Relaxed structures: WMoS2Se2

A uniaxial stress strained a sheet of WMoS2Se2 along a shortest lattice vector. Positive strain is tensile. The atoms and the rest of the lattice relaxed, so that the only stress is the imposed one.

A sheet of WMoS2Se2, relaxed in PBE (GPAW):
6
Lattice="0 -5.6264 0 3.2485 0 0 0 0 16.3792" pbc="T T F"
Se 0 -3.754 6.496
S 1.624 -0.933 6.635
Mo 1.624 -2.787 8.187
W 0 -0.028 8.187
S 1.624 -0.933 9.739
Se 0 -3.754 9.879

A sheet of WMoS2Se2, relaxed in rev-vdW-DF2 (CP2K):
6
Lattice="0 -5.6206 0 3.2456 0 0 0 0 16.3792" pbc="T T F"
Se 0 -3.755 6.478
S 1.623 -0.927 6.63
Mo 1.623 -2.784 8.187
W 0 -0.028 8.187
S 1.623 -0.927 9.745
Se 0 -3.755 9.896

A sheet of WMoS2Se2, +0.8% uniaxial strain along a shortest lattice vector, relaxed in PBE (GPAW):
6
Lattice="0 -5.6165 0 3.2745 0 0 0 0 16.3792" pbc="T T F"
Se 0 -3.747 6.499
S 1.637 -0.93 6.638
Mo 1.637 -2.784 8.187
W 0 -0.031 8.187
S 1.637 -0.93 9.736
Se 0 -3.747 9.875

A sheet of WMoS2Se2, +0.8% uniaxial strain along a shortest lattice vector, relaxed in r2SCAN (GPAW):
6
Lattice="0 -5.6134 0 3.2721 0 0 0 0 16.3792" pbc="T T F"
Se 0 -3.747 6.515
S 1.636 -0.928 6.651
Mo 1.636 -2.783 8.187
W 0 -0.029 8.187
S 1.636 -0.928 9.723
Se 0 -3.747 9.859

A sheet of WMoS2Se2, +1.6% uniaxial strain along a shortest lattice vector, relaxed in PBE (GPAW):
6
Lattice="0 -5.6064 0 3.3005 0 0 0 0 16.3792" pbc="T T F"
Se 0 -3.739 6.503
S 1.65 -0.927 6.642
Mo 1.65 -2.78 8.187
W 0 -0.033 8.187
S 1.65 -0.927 9.732
Se 0 -3.739 9.871

A sheet of WMoS2Se2, +1.6% uniaxial strain along a shortest lattice vector, relaxed in r2SCAN (GPAW):
6
Lattice="0 -5.6026 0 3.2981 0 0 0 0 16.3792" pbc="T T F"
Se 0 -3.739 6.519
S 1.649 -0.925 6.655
Mo 1.649 -2.779 8.187
W 0 -0.032 8.187
S 1.649 -0.925 9.72
Se 0 -3.739 9.856

A sheet of WMoS2Se2, +3.2% uniaxial strain along a shortest lattice vector, relaxed in PBE (GPAW):
6
Lattice="0 -5.5848 0 3.3525 0 0 0 0 16.3792" pbc="T T F"
Se 0 -3.723 6.51
S 1.676 -0.921 6.649
Mo 1.676 -2.774 8.187
W 0 -0.039 8.187
S 1.676 -0.921 9.725
Se 0 -3.723 9.864

A sheet of WMoS2Se2, +3.2% uniaxial strain along a shortest lattice vector, relaxed in r2SCAN (GPAW):
6
Lattice="0 -5.5799 0 3.35 0 0 0 0 16.3792" pbc="T T F"
Se 0 -3.722 6.525
S 1.675 -0.918 6.661
Mo 1.675 -2.771 8.187
W 0 -0.037 8.187
S 1.675 -0.918 9.713
Se 0 -3.722 9.849

A sheet of WMoS2Se2, +3.2% uniaxial strain along a shortest lattice vector, relaxed in rev-vdW-DF2 (CP2K):
6
Lattice="0 -5.5798 0 3.3494 0 0 0 0 16.3792" pbc="T T F"
Se 0 -3.724 6.493
S 1.675 -0.915 6.643
Mo 1.675 -2.772 8.187
W 0 -0.039 8.187
S 1.675 -0.915 9.731
Se 0 -3.724 9.881

A sheet of WMoS2Se2, +3.2% uniaxial strain along a shortest lattice vector, other dimensions held, relaxed in PBE (GPAW):
6
Lattice="0 -5.6268 0 3.3525 0 0 0 0 16.3792" pbc="T T F"
Se 0 -3.752 6.515
S 1.676 -0.928 6.652
Mo 1.676 -2.791 8.187
W 0 -0.038 8.187
S 1.676 -0.928 9.723
Se 0 -3.752 9.859

A sheet of WMoS2Se2, +3.2% uniaxial strain along a shortest lattice vector, other dimensions held, relaxed in r2SCAN (GPAW):
6
Lattice="0 -5.6243 0 3.35 0 0 0 0 16.3792" pbc="T T F"
Se 0 -3.753 6.531
S 1.675 -0.926 6.664
Mo 1.675 -2.79 8.187
W 0 -0.037 8.187
S 1.675 -0.926 9.71
Se 0 -3.753 9.844
